BaCu2InSe2S2 (Fmm2)

BaCu2InSe2S2 was modelled from BaCu2GaS4 (I-42m) by replacing Ga by In, then replacing 50% of the S by Se in an ordered pattern.

Method
VASP relaxed the cell in r2SCAN, with PBE PAW potentials (S, Cu, Se, In_d, Ba_sv_GW), a 520 eV cutoff, Gaussian smearing of 0.1 eV. A copy was also relaxed with PBEsol (VASP), the machine-learned potential MACE-MPA-0 and N12 (VASP).

Computing times, on virtual CPUs of a shared AMD EPYC server
Method | k-points | One run
r2SCAN (VASP) | 8×8×8 | not given
r2SCAN (GPAW) | 8×8×8 | 8.7 min on 8 CPUs
PBEsol (VASP) | 8×8×8 | not given
N12 (VASP) | 8×8×8 | not given
MACE-MPA-0 | n/a | under 1 s on 1 CPU
One run is the wall time to compute the 8-atom cell from scratch, at fixed geometry with those k-points, plus any analysis of its bands, orbitals and charges, which differs between methods.

The formation energy's elemental references include the S8 molecule. N12 is a nonseparable gradient functional of the Minnesota family, fitted to molecules and solids. The density of states is a broadened average over interpolated bands, and can be 20% or more from the value at the Fermi level itself.

Structure
data_BaCu2InSe2S2
_symmetry_space_group_name_H-M 'Fmm2'
_symmetry_Int_Tables_number 42
_cell_length_a 9.453
_cell_length_b 9.528
_cell_length_c 8.48
_cell_angle_alpha 90
_cell_angle_beta 90
_cell_angle_gamma 90
loop_
_atom_site_label
_atom_site_fract_x
_atom_site_fract_y
_atom_site_fract_z
S1 0.2092 0 0.3122
Se1 0 0.2903 0.1852
Cu1 0.25 0.25 0.2585
In1 0 0 0.4889
Ba1 0 0 0.9993

Stability
At 0 K, MACE-MPA-0 finds it unstable against strain. Its r2SCAN energy of mixing from BaCu2InS4 and BaCu2InSe4 in the I-42m structure is +12 meV/atom.

Properties
Formation energy (eV/atom): r2SCAN gives −0.893, PBEsol gives −0.733, MACE-MPA-0 gives −0.736, N12 gives −0.645
Volume per atom (Å³): r2SCAN gives 23.87, PBEsol gives 22.98, MACE-MPA-0 gives 24.82, N12 gives 23.22
Density of states within 0.4 eV of E_F (states/eV per atom): r2SCAN gives 0.34, PBEsol gives 0.32, N12 gives 0.34

It has no band gap in r2SCAN. The hybrid HSE06 in the program VASP has no result, as it failed a test of convergence.